Crystal record: Pd11Ni2Ga3Al2 (C2/m)

The starting structure is that of Pd13Ga5 (C2/m), with the Pd on one of its sites replaced by Ni, and the Ga on one of its sites replaced by Al.

Method
VASP relaxed the atoms and the lattice in PBE, with PBE PAW potentials (Al, Ni_pv, Ga_d, Pd), a 520 eV cutoff, Gaussian smearing of 0.1 eV and 7×5×7 k-points along the computed cell's own vectors. The spins are collinear and spin–orbit coupling is left out, so no moment has an orbital part. An atom's moment is the part within a sphere round it, so the atoms' moments needn't add up to the cell's.

Computing times, on virtual CPUs of a shared Intel Xeon server
Method | k-points | Work | Runs | Total CPU time
PBE (VASP) | 7×5×7 | 1 cell of 18 atoms, relaxed | 3 | 5.5 h
A total includes any relaxation, mostly from another method's geometry, and further runs for band edges, spin states, other properties or references, whose cells and meshes can differ.

The PBE formation energy is against the pure elements, each relaxed by the same method, and has no fitted corrections. In a test on known compounds, such values lay typically 0.05 eV per atom from measured enthalpies, and over 0.18 in one case of ten. It doesn't show whether the crystal is stable against other compounds.

Results
Property | Method and value
Net spin moment of the 18-atom cell | PBE gives 0.00 μB
Formation energy | PBE gives −0.538 eV/atom
Volume | PBE gives 14.51 Å³ per atom

In PBE the state given has no atom with a moment of 0.1 μB or more, and no gap or one of under 0.1 eV. Its spins started with sizes of 1.5 μB on Ni. The crystal was first relaxed from a start with parallel spins, and one other pattern of signs was then tried at that geometry. That ended with much the same moments as the first. An order that wasn't tried may lie lower. The relaxation kept the symmetry of the atoms and their starting spins. Any distortions of under 0.02 Å were then averaged out.

Structure
The crystal is monoclinic, C2/m (No. 12), with a = 24.242 Å, b = 4.010 Å, c = 5.497 Å, β = 102.1°. These and the sites are of the conventional cell, and the computed one has 18 atoms.

Element | Site | Position | Spin moment in PBE (μB)
Al | 4i | 0.1060, 0, 0.6414 | 0.00
Ni | 4i | 0.1121, 0, 0.1135 | 0.00
Ga | 2a | 0, 0, 0 | 0.00
Ga | 4i | 0.6735, 0, 0.3057 | 0.00
Pd | 2c | 0, 0, 1/2 | 0.00
Pd | 4i | 0.2131, 0, 0.5921 | 0.00
Pd | 4i | 0.2217, 0, 0.1060 | 0.00
Pd | 4i | 0.3398, 0, 0.1761 | 0.00
Pd | 4i | 0.5705, 0, 0.3596 | 0.00
Pd | 4i | 0.4518, 0, 0.1541 | 0.00